Relaxed structures: TiMoCo2Si2

Films of TiMoCo2Si2 with (010) faces were cut to different thicknesses. Each has the bulk's composition, and bare surfaces. Indices refer to the conventional cell of the ordered crystal (Pmc21). The in-plane lattice was held at the bulk's, and all atoms relaxed.

The (010) surface of TiMoCo2Si2 (Pmc21), 6.9 Å film, relaxed in PBEsol (VASP):
12
Lattice="6.0301 0 0 0 3.5892 0 0 0 18.9332" pbc="T T F"
Ti 0.159 0 6.713
Si 4.289 1.795 6.784
Co 2.095 1.795 7.379
Co 3.928 0 8.109
Si 1.729 0 8.676
Mo 5.891 1.795 8.871
Mo 2.876 1.795 10.063
Si 4.744 0 10.257
Co 0.913 0 10.824
Co 5.11 1.795 11.554
Si 1.274 1.795 12.149
Ti 3.174 0 12.221

The (010) surface of TiMoCo2Si2 (Pmc21), 13.8 Å film, relaxed in PBEsol (VASP):
24
Lattice="6.0301 0 0 0 3.5892 0 0 0 25.8094" pbc="T T F"
Ti 0.145 0 6.689
Si 4.301 1.795 6.833
Co 2.059 1.795 7.351
Co 3.922 0 8.136
Si 1.71 0 8.643
Mo 5.872 1.795 8.949
Mo 2.903 1.795 9.979
Si 4.673 0 10.332
Co 0.867 0 10.779
Co 5.179 1.795 11.631
Si 1.39 1.795 11.999
Ti 3.158 0 12.417
Ti 0.143 0 13.392
Si 4.405 1.795 13.81
Co 2.164 1.795 14.179
Co 3.882 0 15.031
Si 1.658 0 15.477
Mo 5.918 1.795 15.831
Mo 2.857 1.795 16.86
Si 4.725 0 17.166
Co 0.907 0 17.674
Co 5.074 1.795 18.459
Si 1.286 1.795 18.976
Ti 3.16 0 19.12

The (010) surface of TiMoCo2Si2 (Pmc21), 20.6 Å film, relaxed in PBEsol (VASP):
36
Lattice="6.0301 0 0 0 3.5892 0 0 0 32.6856" pbc="T T F"
Ti 0.145 0 6.69
Si 4.299 1.795 6.835
Co 2.054 1.795 7.352
Co 3.92 0 8.141
Si 1.707 0 8.646
Mo 5.869 1.795 8.955
Mo 2.9 1.795 9.982
Si 4.669 0 10.338
Co 0.863 0 10.781
Co 5.176 1.795 11.637
Si 1.389 1.795 12.004
Ti 3.156 0 12.428
Ti 0.134 0 13.384
Si 4.407 1.795 13.822
Co 2.162 1.795 14.18
Co 3.878 0 15.035
Si 1.647 0 15.462
Mo 5.896 1.795 15.868
Mo 2.881 1.795 16.818
Si 4.662 0 17.223
Co 0.863 0 17.651
Co 5.177 1.795 18.505
Si 1.392 1.795 18.863
Ti 3.15 0 19.302
Ti 0.141 0 20.258
Si 4.404 1.795 20.682
Co 2.161 1.795 21.049
Co 3.878 0 21.904
Si 1.654 0 22.347
Mo 5.915 1.795 22.704
Mo 2.854 1.795 23.73
Si 4.722 0 24.039
Co 0.905 0 24.545
Co 5.069 1.795 25.334
Si 1.284 1.795 25.85
Ti 3.16 0 25.996
